Ag2Ta2S3Te3 (Amm2)

The starting structure is that of AgTaS3 (Cmcm), with half of the S replaced by Te in one ordered arrangement.

Method
VASP relaxed the cell in PBE, with PBE PAW potentials (S, Ag, Te, Ta_pv), a 450 eV cutoff, Gaussian smearing of 0.1 eV. A copy was also relaxed with the machine-learned potential PET-OMAD-S and r2SCAN+rVV10 (VASP).

Computing times, on virtual CPUs of a shared server
Method | k-points | One run
PBE (VASP) | 9×9×4 | 3.4 min on 2 CPUs
r2SCAN+rVV10 (VASP) | 9×9×4 | 4.3 min on 8 CPUs
PET-OMAD-S | n/a | under 1 s on 1 CPU
One run is the wall time to compute the 10-atom cell from scratch, at fixed geometry with those k-points, plus any analysis of its bands, orbitals and charges, which differs between methods.

The density of states is a broadened average over interpolated bands, and can be 20% or more from the value at the Fermi level itself. The formation energy's elemental references include the S8 molecule.

Structure
The crystal is orthorhombic (Amm2). Its primitive cell in POSCAR format:
Ag2Ta2S3Te3
1.0
0 3.5462 0
0 -1.7731 -7.5651
-8.3983 0 0
S Ag Te Ta
3 2 3 2
Direct
0.674 0.3479 0.8239
0.674 0.3479 0.1761
0.1033 0.2066 0.5
0.0072 0.0143 0.2651
0.0072 0.0143 0.7349
0.3302 0.6604 0.6844
0.3302 0.6604 0.3156
0.9036 0.8073 0
0.7208 0.4417 0.5
0.2496 0.4992 0

Properties
Property | PBE | PET-OMAD-S | r2SCAN+rVV10
Formation energy (eV/atom) | −0.379 | −0.415 | n/a
Density of states within 0.4 eV of E_F (states/eV per atom) | 0.19 | n/a | 0.15

Stability
At 0 K, PET-OMAD-S finds it unstable, with imaginary vibration at the zone centre (down to 25i cm⁻¹).